Relaxed structures: WSeTe

In WSeTe at 2 GPa, every W atom was replaced by Zr, Sn or Hf. Each began in the structure of WSeTe, and the atoms and the lattice relaxed at 2 GPa within its symmetry.

ZrSeTe (P3m1), at 2 GPa, relaxed in PBE+D3(BJ) (GPAW):
{"group": "P3m1", "cell": {"a": 3.738, "c": 6.179}, "sites": [["Se", "1a", 0, 0, 0.2698], ["Te", "1b", "1/3", "2/3", 0.7113], ["Zr", "1c", "2/3", "1/3", 0.0189]]}

SnSeTe (P3m1), at 2 GPa, relaxed in PBE+D3(BJ) (GPAW):
{"group": "P3m1", "cell": {"a": 4.047, "c": 5.522}, "sites": [["Se", "1a", 0, 0, 0.2973], ["Sn", "1c", "2/3", "1/3", 0.0122], ["Te", "1b", "1/3", "2/3", 0.6905]]}
